Relaxed structures: Cd2Zn4SSe5

In Cd2Zn4SSe5, one Zn atom in 12 (site 4 of 4) was replaced by Al or Hg. All runs used one cell of 36 atoms, in which the atoms and the lattice relaxed.

Cd2Zn4SSe5 (Cm), relaxed in r2SCAN (our DFT code):
{"group": "Cm", "cell": {"a": 13.523, "b": 4.07, "c": 11.622, "beta": 115.4}, "sites": [["Cd", "2a", 0.0035, 0, 0.0023], ["Cd", "2a", 0.3392, 0, 0.1703], ["S", "2a", 0.0129, 0.5, 0.138], ["Se", "2a", 0.1607, 0, 0.4584], ["Se", "2a", 0.1716, 0, 0.9435], ["Se", "2a", 0.328, 0.5, 0.7794], ["Se", "2a", 0.3311, 0.5, 0.3083], ["Se", "2a", 0.4968, 0, 0.6242], ["Zn", "2a", 0.1619, 0.5, 0.3378], ["Zn", "2a", 0.1654, 0.5, 0.8222], ["Zn", "2a", 0.3293, 0, 0.6598], ["Zn", "2a", 0.4995, 0.5, 0.5058]]}

Cd2Zn4SSe5 (Cm), relaxed in r2SCAN+SOC (our DFT code):
{"group": "Cm", "cell": {"a": 13.522, "b": 4.07, "c": 11.621, "beta": 115.4}, "sites": [["Cd", "2a", 0.0035, 0, 0.0023], ["Cd", "2a", 0.3392, 0, 0.1703], ["S", "2a", 0.0128, 0.5, 0.138], ["Se", "2a", 0.1608, 0, 0.4584], ["Se", "2a", 0.1716, 0, 0.9436], ["Se", "2a", 0.328, 0.5, 0.7795], ["Se", "2a", 0.3312, 0.5, 0.3082], ["Se", "2a", 0.4968, 0, 0.6242], ["Zn", "2a", 0.1619, 0.5, 0.3377], ["Zn", "2a", 0.1654, 0.5, 0.8222], ["Zn", "2a", 0.3293, 0, 0.6598], ["Zn", "2a", 0.4995, 0.5, 0.5058]]}

Cd2Zn4SSe5 (Cm), relaxed in TPSSh (VASP):
{"group": "Cm", "cell": {"a": 13.573, "b": 4.088, "c": 11.635, "beta": 115.34}, "sites": [["Cd", "2a", 0.0036, 0, 0.0021], ["Cd", "2a", 0.3391, 0, 0.1704], ["S", "2a", 0.0126, 0.5, 0.1376], ["Se", "2a", 0.1609, 0, 0.4584], ["Se", "2a", 0.1717, 0, 0.9436], ["Se", "2a", 0.3281, 0.5, 0.7796], ["Se", "2a", 0.3312, 0.5, 0.3082], ["Se", "2a", 0.4967, 0, 0.6242], ["Zn", "2a", 0.1618, 0.5, 0.3376], ["Zn", "2a", 0.1653, 0.5, 0.8221], ["Zn", "2a", 0.3293, 0, 0.6601], ["Zn", "2a", 0.4997, 0.5, 0.5059]]}

Cd2Zn4SSe5 (Cm), relaxed in LDA (CP2K):
{"group": "Cm", "cell": {"a": 13.333, "b": 4.014, "c": 11.452, "beta": 115.38}, "sites": [["Cd", "2a", 0.0033, 0, 0.002], ["Cd", "2a", 0.3385, 0, 0.1699], ["S", "2a", 0.013, 0.5, 0.1384], ["Se", "2a", 0.1611, 0, 0.4585], ["Se", "2a", 0.1714, 0, 0.9433], ["Se", "2a", 0.328, 0.5, 0.7795], ["Se", "2a", 0.3312, 0.5, 0.3083], ["Se", "2a", 0.4968, 0, 0.624], ["Zn", "2a", 0.1619, 0.5, 0.3379], ["Zn", "2a", 0.1652, 0.5, 0.8223], ["Zn", "2a", 0.3296, 0, 0.6601], ["Zn", "2a", 0.4999, 0.5, 0.5058]]}

Al substituting for Zn (site 4 of 4) in Cd2Zn4SSe5 (Cm), 1 in 12, relaxed in r2SCAN (our DFT code):
36
Lattice="6.7775 -6.1347 -0.0269 6.7775 6.1347 -0.0269 -4.9707 0 10.5811" pbc="T T T"
Cd 6.786 -2.03 0.016
Cd 6.786 2.03 0.016
Cd 0.036 0 0.067
S 6.279 -4.079 1.44
S 6.279 4.079 1.44
S 6.267 0 1.451
Cd 3.772 -4.094 1.814
Cd 3.749 0 1.775
Cd 3.772 4.094 1.814
Se 2.954 -2.038 3.25
Se 9.725 0 3.223
Se 2.954 2.038 3.25
Zn 7.294 -4.093 3.543
Zn 7.287 0 3.545
Zn 7.294 4.093 3.543
Se 6.673 -2.048 4.81
Se -0.094 0 4.847
Se 6.673 2.048 4.81
Zn 4.265 -2.086 5.309
Zn 11.036 0 5.287
Zn 4.265 2.086 5.309
Se 3.619 -4.101 6.576
Se 3.662 0 6.598
Se 3.619 4.101 6.576
Zn 7.948 -2.077 6.911
Zn 7.948 2.077 6.911
Zn 1.153 0 6.978
Se 0.582 -2.044 8.227
Se 7.32 0 8.194
Se 0.582 2.044 8.227
Zn -1.835 -2.023 8.668
Al 4.943 0 8.663
Zn -1.835 2.023 8.668
Se 4.432 -2.007 9.918
Se 4.432 2.007 9.918
Se -2.373 0 9.964

Al substituting for Zn (site 4 of 4) in Cd2Zn4SSe5 (Cm), 1 in 12, relaxed in PBEsol (our DFT code):
36
Lattice="6.7289 -6.1017 -0.0208 6.7289 6.1017 -0.0208 -4.9258 0 10.4931" pbc="T T T"
Cd 6.732 -2.019 0.022
Cd 6.732 2.019 0.022
Cd 0.03 0 0.069
S 6.231 -4.057 1.426
S 6.218 0 1.436
S 6.231 4.057 1.426
Cd 3.747 -4.072 1.802
Cd 3.723 0 1.762
Cd 3.747 4.072 1.802
Se 2.94 -2.027 3.218
Se 9.663 0 3.199
Se 2.94 2.027 3.218
Zn 7.244 -4.071 3.515
Zn 7.238 0 3.517
Zn 7.244 4.071 3.515
Se 6.637 -2.037 4.774
Se -0.082 0 4.804
Se 6.637 2.037 4.774
Zn 4.242 -2.073 5.271
Zn 10.967 0 5.255
Zn 4.242 2.073 5.271
Se 3.603 -4.079 6.525
Se 3.637 0 6.536
Se 3.603 4.079 6.525
Zn 7.898 -2.064 6.869
Zn 1.154 0 6.926
Zn 7.898 2.064 6.869
Se 7.289 0 8.142
Se 0.586 -2.033 8.169
Se 0.586 2.033 8.169
Zn -1.819 -2.01 8.603
Al 4.908 0 8.61
Zn -1.819 2.01 8.603
Se 4.399 -2.014 9.86
Se -2.355 0 9.89
Se 4.399 2.014 9.86

Al substituting for Zn (site 4 of 4) in Cd2Zn4SSe5 (Cm), 1 in 12, relaxed in r2SCAN+SOC (our DFT code):
36
Lattice="6.7773 -6.134 -0.0267 6.7773 6.134 -0.0267 -4.9701 0 10.579" pbc="T T T"
Cd 6.785 -2.03 0.016
Cd 6.785 2.03 0.016
Cd 0.036 0 0.067
S 6.278 -4.079 1.44
S 6.278 4.079 1.44
S 6.266 0 1.451
Cd 3.773 -4.094 1.813
Cd 3.749 0 1.775
Cd 3.773 4.094 1.813
Se 2.954 -2.038 3.248
Se 9.725 0 3.222
Se 2.954 2.038 3.248
Zn 7.294 -4.093 3.542
Zn 7.287 0 3.544
Zn 7.294 4.093 3.542
Se 6.673 -2.048 4.809
Se -0.094 0 4.846
Se 6.673 2.048 4.809
Zn 4.265 -2.086 5.308
Zn 11.036 0 5.286
Zn 4.265 2.086 5.308
Se 3.62 -4.101 6.575
Se 3.663 0 6.597
Se 3.62 4.101 6.575
Zn 7.948 -2.077 6.91
Zn 7.948 2.077 6.91
Zn 1.153 0 6.976
Se 0.582 -2.044 8.226
Se 7.32 0 8.193
Se 0.582 2.044 8.226
Zn -1.835 -2.022 8.667
Al 4.943 0 8.662
Zn -1.835 2.022 8.667
Se 4.432 -2.007 9.917
Se 4.432 2.007 9.917
Se -2.373 0 9.963

Al substituting for Zn (site 4 of 4) in Cd2Zn4SSe5 (Cm), 1 in 12, relaxed in HSE06 (VASP):
36
Lattice="6.8028 -6.1643 -0.0126 6.8028 6.1643 -0.0126 -4.9666 0 10.6164" pbc="T T T"
Cd 6.812 -2.036 0.028
Cd 6.812 2.036 0.028
Cd 0.025 0 0.065
S 6.307 -4.097 1.448
S 6.307 4.097 1.448
S 6.292 0 1.462
Cd 3.794 -4.115 1.824
Cd 3.768 0 1.788
Cd 3.794 4.115 1.824
Se 9.784 0 3.246
Se 2.986 -2.049 3.258
Se 2.986 2.049 3.258
Zn 7.336 -4.113 3.565
Zn 7.329 0 3.567
Zn 7.336 4.113 3.565
Se 6.714 -2.058 4.843
Se 6.714 2.058 4.843
Se -0.075 0 4.868
Zn 4.291 -2.095 5.339
Zn 11.09 0 5.331
Zn 4.291 2.095 5.339
Se 3.644 -4.121 6.617
Se 3.697 0 6.65
Se 3.644 4.121 6.617
Zn 7.982 -2.088 6.963
Zn 1.167 0 7.017
Zn 7.982 2.088 6.963
Se 0.6 -2.053 8.279
Se 7.349 0 8.261
Se 0.6 2.053 8.279
Zn -1.831 -2.033 8.704
Al 4.971 0 8.715
Zn -1.831 2.033 8.704
Se 4.468 -2.005 9.978
Se -2.372 0 10.016
Se 4.468 2.005 9.978

Al substituting for Zn (site 4 of 4) in Cd2Zn4SSe5 (Cm), 1 in 12, relaxed in LDA (CP2K):
36
Lattice="6.6744 -6.058 -0.0203 6.6744 6.058 -0.0203 -4.8853 0 10.4167" pbc="T T T"
Cd 6.679 -2.006 0.016
Cd 6.679 2.006 0.016
Cd 0.032 0 0.061
S 6.184 -4.029 1.427
S 6.171 0 1.435
S 6.184 4.029 1.427
Cd 3.682 0 1.748
Cd 3.705 -4.043 1.787
Cd 3.705 4.043 1.787
Se 2.914 -2.012 3.201
Se 9.581 0 3.182
Se 2.914 2.012 3.201
Zn 7.184 -4.041 3.499
Zn 7.175 0 3.5
Zn 7.184 4.041 3.499
Se 6.584 -2.022 4.743
Se 6.584 2.022 4.743
Se -0.081 0 4.772
Zn 4.209 -2.055 5.235
Zn 10.88 0 5.218
Zn 4.209 2.055 5.235
Se 3.575 -4.05 6.475
Se 3.608 0 6.488
Se 3.575 4.05 6.475
Zn 7.838 -2.047 6.821
Zn 7.838 2.047 6.821
Zn 1.149 0 6.874
Se 0.582 -2.018 8.103
Se 7.233 0 8.078
Se 0.582 2.018 8.103
Zn -1.802 -1.997 8.535
Al 4.869 0 8.547
Zn -1.802 1.997 8.535
Se 4.367 -2.004 9.783
Se -2.33 0 9.809
Se 4.367 2.004 9.783

Hg substituting for Zn (site 4 of 4) in Cd2Zn4SSe5 (Cm), 1 in 12, relaxed in r2SCAN (our DFT code):
36
Lattice="6.7932 -6.1393 -0.0199 6.7932 6.1393 -0.0199 -4.9711 0 10.5597" pbc="T T T"
Cd 6.777 -2.064 0.018
Cd 6.777 2.064 0.018
Cd 0.089 0 0.061
S 6.281 0 1.436
S 6.262 -4.109 1.453
S 6.262 4.109 1.453
Cd 3.759 -4.092 1.824
Cd 3.769 0 1.793
Cd 3.759 4.092 1.824
Se 2.955 -2.04 3.236
Se 9.745 0 3.228
Se 2.955 2.04 3.236
Zn 7.307 -4.091 3.544
Zn 7.308 0 3.537
Zn 7.307 4.091 3.544
Se 6.707 -2.042 4.815
Se -0.118 0 4.818
Se 6.707 2.042 4.815
Zn 4.28 -2.055 5.288
Zn 11.055 0 5.295
Zn 4.28 2.055 5.288
Se 3.565 0 6.434
Se 3.676 -4.081 6.554
Se 3.676 4.081 6.554
Zn 8.024 -2.064 6.916
Zn 1.154 0 6.934
Zn 8.024 2.064 6.916
Se 0.586 -2.048 8.207
Se 7.555 0 8.181
Se 0.586 2.048 8.207
Zn -1.83 -2.018 8.662
Hg 4.953 0 8.67
Zn -1.83 2.018 8.662
Se 4.381 -2.197 10.03
Se -2.323 0 9.96
Se 4.381 2.197 10.03

Hg substituting for Zn (site 4 of 4) in Cd2Zn4SSe5 (Cm), 1 in 12, relaxed in PBEsol (our DFT code):
36
Lattice="6.749 -6.0995 -0.0174 6.749 6.0995 -0.0174 -4.9353 0 10.4793" pbc="T T T"
Cd 6.731 -2.051 0.025
Cd 6.731 2.051 0.025
Cd 0.083 0 0.064
S 6.219 -4.082 1.439
S 6.238 0 1.421
S 6.219 4.082 1.439
Cd 3.737 -4.064 1.808
Cd 3.748 0 1.778
Cd 3.737 4.064 1.808
Se 2.94 -2.025 3.208
Se 9.687 0 3.2
Se 2.94 2.025 3.208
Zn 7.262 -4.065 3.515
Zn 7.263 0 3.508
Zn 7.262 4.065 3.515
Se 6.67 -2.029 4.779
Se -0.112 0 4.782
Se 6.67 2.029 4.779
Zn 4.258 -2.042 5.249
Zn 4.258 2.042 5.249
Zn 10.987 0 5.257
Se 3.546 0 6.388
Se 3.654 -4.055 6.506
Se 3.654 4.055 6.506
Zn 7.974 -2.051 6.871
Zn 1.149 0 6.888
Zn 7.974 2.051 6.871
Se 7.506 0 8.128
Se 0.585 -2.035 8.153
Se 0.585 2.035 8.153
Zn -1.818 -2.006 8.602
Hg 4.923 0 8.608
Zn -1.818 2.006 8.602
Se -2.312 0 9.891
Se 4.351 -2.177 9.958
Se 4.351 2.177 9.958

Hg substituting for Zn (site 4 of 4) in Cd2Zn4SSe5 (Cm), 1 in 12, relaxed in r2SCAN+SOC (our DFT code):
36
Lattice="6.7912 -6.1373 -0.0198 6.7912 6.1373 -0.0198 -4.9696 0 10.5563" pbc="T T T"
Cd 6.776 -2.063 0.018
Cd 6.776 2.063 0.018
Cd 0.087 0 0.06
S 6.279 0 1.435
S 6.261 -4.107 1.452
S 6.261 4.107 1.452
Cd 3.758 -4.091 1.822
Cd 3.767 0 1.792
Cd 3.758 4.091 1.822
Se 2.955 -2.039 3.234
Se 9.743 0 3.226
Se 2.955 2.039 3.234
Zn 7.306 -4.09 3.542
Zn 7.306 0 3.536
Zn 7.306 4.09 3.542
Se 6.705 -2.042 4.813
Se -0.117 0 4.817
Se 6.705 2.042 4.813
Zn 4.279 -2.054 5.288
Zn 11.053 0 5.293
Zn 4.279 2.054 5.288
Se 3.567 0 6.437
Se 3.674 -4.081 6.553
Se 3.674 4.081 6.553
Zn 8.021 -2.062 6.915
Zn 1.155 0 6.933
Zn 8.021 2.062 6.915
Se 0.586 -2.048 8.205
Se 7.546 0 8.18
Se 0.586 2.048 8.205
Zn -1.829 -2.018 8.66
Hg 4.951 0 8.666
Zn -1.829 2.018 8.66
Se 4.382 -2.19 10.023
Se -2.324 0 9.957
Se 4.382 2.19 10.023

Hg substituting for Zn (site 4 of 4) in Cd2Zn4SSe5 (Cm), 1 in 12, relaxed in TPSSh (VASP):
36
Lattice="6.8204 -6.1669 -0.0132 6.8204 6.1669 -0.0132 -4.9807 0 10.5756" pbc="T T T"
Cd 6.803 -2.074 0.022
Cd 6.803 2.074 0.022
Cd 0.091 0 0.06
S 6.304 0 1.439
S 6.285 -4.127 1.458
S 6.285 4.127 1.458
Cd 3.772 -4.108 1.834
Cd 3.783 0 1.804
Cd 3.772 4.108 1.834
Se 2.971 -2.048 3.248
Se 9.787 0 3.243
Se 2.971 2.048 3.248
Zn 7.338 0 3.548
Zn 7.34 -4.107 3.554
Zn 7.34 4.107 3.554
Se 6.74 -2.051 4.83
Se -0.112 0 4.823
Se 6.74 2.051 4.83
Zn 4.306 -2.063 5.308
Zn 11.108 0 5.314
Zn 4.306 2.063 5.308
Se 3.586 0 6.454
Se 3.699 -4.101 6.571
Se 3.699 4.101 6.571
Zn 8.066 -2.073 6.939
Zn 1.163 0 6.945
Zn 8.066 2.073 6.939
Se 0.597 -2.057 8.223
Se 7.594 0 8.205
Se 0.597 2.057 8.223
Zn -1.829 -2.027 8.68
Hg 4.984 0 8.694
Zn -1.829 2.027 8.68
Se -2.323 0 9.981
Se 4.408 -2.205 10.055
Se 4.408 2.205 10.055

Hg substituting for Zn (site 4 of 4) in Cd2Zn4SSe5 (Cm), 1 in 12, relaxed in HSE06 (VASP):
36
Lattice="6.8262 -6.1723 -0.0128 6.8262 6.1723 -0.0128 -4.9843 0 10.5782" pbc="T T T"
Cd 6.815 -2.075 0.028
Cd 6.815 2.075 0.028
Cd 0.079 0 0.059
S 6.305 0 1.436
S 6.287 -4.13 1.452
S 6.287 4.13 1.452
Cd 3.778 -4.112 1.829
Cd 3.788 0 1.798
Cd 3.778 4.112 1.829
Se 2.981 -2.05 3.237
Se 9.805 0 3.234
Se 2.981 2.05 3.237
Zn 7.352 0 3.545
Zn 7.352 -4.113 3.551
Zn 7.352 4.113 3.551
Se 6.75 -2.054 4.83
Se -0.107 0 4.828
Se 6.75 2.054 4.83
Zn 4.309 -2.066 5.304
Zn 11.118 0 5.315
Zn 4.309 2.066 5.304
Se 3.596 0 6.462
Se 3.701 -4.105 6.575
Se 3.701 4.105 6.575
Zn 8.069 -2.075 6.946
Zn 8.069 2.075 6.946
Zn 1.167 0 6.956
Se 0.597 -2.059 8.237
Se 7.585 0 8.215
Se 0.597 2.059 8.237
Zn -1.833 -2.031 8.69
Hg 4.984 0 8.696
Zn -1.833 2.031 8.69
Se -2.339 0 9.991
Se 4.41 -2.194 10.058
Se 4.41 2.194 10.058

Hg substituting for Zn (site 4 of 4) in Cd2Zn4SSe5 (Cm), 1 in 12, relaxed in LDA (CP2K):
36
Lattice="6.6972 -6.054 -0.0169 6.6972 6.054 -0.0169 -4.8967 0 10.4035" pbc="T T T"
Cd 6.681 -2.035 0.018
Cd 6.681 2.035 0.018
Cd 0.082 0 0.054
S 6.175 -4.052 1.439
S 6.193 0 1.421
S 6.175 4.052 1.439
Cd 3.7 -4.035 1.794
Cd 3.709 0 1.764
Cd 3.7 4.035 1.794
Se 2.917 -2.011 3.191
Se 9.608 0 3.182
Se 2.917 2.011 3.191
Zn 7.207 -4.035 3.497
Zn 7.204 0 3.49
Zn 7.207 4.035 3.497
Se 6.619 -2.015 4.748
Se -0.112 0 4.749
Se 6.619 2.015 4.748
Zn 4.229 -2.027 5.215
Zn 10.903 0 5.22
Zn 4.229 2.027 5.215
Se 3.52 0 6.341
Se 3.626 -4.026 6.458
Se 3.626 4.026 6.458
Zn 7.915 -2.036 6.821
Zn 1.143 0 6.836
Zn 7.915 2.036 6.821
Se 0.581 -2.019 8.089
Se 7.446 0 8.064
Se 0.581 2.019 8.089
Zn -1.801 -1.989 8.534
Hg 4.882 0 8.549
Zn -1.801 1.989 8.534
Se -2.291 0 9.814
Se 4.321 -2.165 9.881
Se 4.321 2.165 9.881
